Relaxed structures: ScTeSe4

Sheets with different numbers of (100) layers were taken from layered ScTeSe4, stacked as in the bulk. Indices refer to the conventional cell of the ordered crystal (C2/m). Each sheet stands free in vacuum, and its atoms and in-plane lattice relaxed.

ScTeSe4 (C2/m), relaxed in rVV10:
{"group": "C2/m", "cell": {"a": 11.852, "b": 3.956, "c": 6.909, "beta": 93.86}, "sites": [["Sc", "2a", 0, 0, 0], ["Se", "4i", 0.128, 0.5, 0.8597], ["Se", "4i", 0.14, 0, 0.3374], ["Te", "2d", 0, 0.5, 0.5]]}

A sheet of ScTeSe4 (C2/m), 1 layer, relaxed in r2SCAN+D3(BJ):
6
Lattice="6.7304 0 0 0 3.7483 0 0 0 16.311" pbc="T T F"
Se 2.173 0 6.534
Se 5.597 1.874 6.588
Sc 0 0 8.156
Te 3.365 1.874 8.156
Se 1.134 1.874 9.723
Se 4.557 0 9.777

A sheet of ScTeSe4 (C2/m), 1 layer, relaxed in rVV10:
6
Lattice="6.8356 0 0 0 3.7883 0 0 0 16.311" pbc="T T F"
Se 2.169 0 6.493
Se 5.716 1.894 6.546
Sc 0 0 8.156
Te 3.418 1.894 8.156
Se 4.667 0 9.818
Se 1.12 1.894 9.765

A sheet of ScTeSe4 (C2/m), 2 layers, relaxed in r2SCAN+D3(BJ):
12
Lattice="6.7324 0 0 0 3.8077 0 0 0 22.2248" pbc="T T F"
Se 2.075 0 6.511
Se 5.544 1.904 6.615
Sc 6.641 0 8.149
Te 3.284 1.904 8.11
Se 1.029 1.904 9.684
Se 4.429 0 9.753
Se 6.095 0 12.54
Se 2.695 1.904 12.472
Te 3.84 0 14.115
Sc 0.483 1.904 14.076
Se 1.579 0 15.61
Se 5.048 1.904 15.714

A sheet of ScTeSe4 (C2/m), 2 layers, relaxed in rVV10:
12
Lattice="6.9128 0 0 0 3.9308 0 0 0 22.2248" pbc="T T F"
Se 2.297 0 6.56
Se 5.956 1.965 6.701
Sc 0.094 0 8.216
Te 3.595 1.965 8.16
Se 1.201 1.965 9.745
Se 4.769 0 9.879
Se 2.545 1.965 12.346
Se 6.114 0 12.48
Sc 0.308 1.965 14.009
Te 3.72 0 14.064
Se 1.359 0 15.524
Se 5.018 1.965 15.665

A sheet of ScTeSe4 (C2/m), 3 layers, relaxed in r2SCAN+D3(BJ) (doubtful: the cells may differ in a second way, such as a distortion that only some of them made, so their differences needn't come from the stated change):
18
Lattice="6.8113 0 0 0 3.9198 0 0 0 28.1385" pbc="T T F"
Se 2.416 0 6.789
Se 6.063 1.96 6.938
Te 3.749 1.96 8.276
Sc 0.272 0 8.461
Se 4.817 0 9.94
Se 1.373 1.96 9.995
Se 2.576 1.96 12.285
Se 6.136 0 12.644
Te 3.802 0 14.069
Sc 0.396 1.96 14.069
Se 1.468 0 15.495
Se 5.027 1.96 15.854
Se 6.231 1.96 18.143
Se 2.786 0 18.199
Sc 0.52 0 19.677
Te 3.854 1.96 19.862
Se 1.541 1.96 21.201
Se 5.188 0 21.349

A sheet of ScTeSe4 (C2/m), 3 layers, relaxed in rVV10 (doubtful: the cells may differ in a second way, such as a distortion that only some of them made, so their differences needn't come from the stated change):
18
Lattice="6.9158 0 0 0 4.0191 0 0 0 28.1385" pbc="T T F"
Se 2.453 0 6.696
Se 6.214 2.01 6.865
Te 3.822 2.01 8.209
Sc 0.293 0 8.391
Se 4.925 0 9.907
Se 1.378 2.01 9.942
Se 2.606 2.01 12.263
Se 6.261 0 12.626
Te 3.86 0 14.069
Sc 0.402 2.01 14.069
Se 1.459 0 15.512
Se 5.114 2.01 15.875
Se 2.795 0 18.231
Se 6.342 2.01 18.196
Sc 0.511 0 19.747
Te 3.898 2.01 19.929
Se 1.506 2.01 21.273
Se 5.267 0 21.442
